Computed properties of BaMgPtO3 (C2/m)

BaMgPtO3 was built from BaSrPtO3 (C2/m) by replacing Sr by Mg.

How was it computed?
We optimised the atoms and lattice with plane-wave HSE06, keeping the symmetry. For comparison we relaxed it with r2SCAN and the machine-learned potential MACE-MPA-0.

Computing times, on virtual CPUs of a shared AMD EPYC server
Method | k-points | One run
HSE06 | 7×7×4 | 66 s on 6 CPUs
r2SCAN | 7×7×4 | 1.8 min on 1 CPU
r2SCAN+rVV10 | 7×7×4 | 50 s on 1 CPU
DD-PBE0+SOC | 4×4×2 | 2.7 min on 4 CPUs
MACE-MPA-0 | n/a | under 1 s on 1 CPU
One run is the wall time to compute the 12-atom cell from scratch, at fixed geometry with those k-points, plus any analysis of its bands, orbitals and charges, which differs between methods. One run of DD-PBE0+SOC leaves out the run for its permittivity.

Spin-orbit coupling is left out of the properties listed below, though the crystal holds Pt.

What does the calculation predict?
Property | HSE06 | r2SCAN | MACE-MPA-0
Band gap (eV) | 2.66 | 1.31 | n/a
Formation energy (eV/atom) | −1.811 | −1.935 | −1.842
Volume per atom (Å³) | 14.76 | 14.80 | 15.44
Highest TO phonon at Γ (cm⁻¹) | n/a | n/a | 555

In HSE06 the gap is indirect.

What is known of its stability?
At 0 K, PBEsol in a DFT program finds no imaginary vibration at the zone centre, though MACE-MPA-0 finds it unstable, with imaginary vibration at the zone centre (down to 32i cm⁻¹).

Where are the atoms?
The crystal is monoclinic (C2/m). Its primitive cell in extended XYZ format, in Å:
12
Lattice="6.2974 -1.9898 -0.4385 6.2974 1.9898 -0.4385 -2.4223 0 7.2341" pbc="T T T"
O 10.644 0 3.997
O -0.472 0 2.361
O 2.086 0 4.847
O 8.087 0 1.51
O 4.019 0 1.537
O 6.153 0 4.82
Mg 0.19 0 4.311
Mg 9.983 0 2.046
Ba 1.71 0 0.468
Ba 8.463 0 5.89
Pt 4.146 0 4.766
Pt 6.026 0 1.591

Ba has 3 O at 2.48 to 2.54 Å; Mg has 5 O at 1.97 to 2.23 Å; Pt has 4 O at 2.01 to 2.06 Å.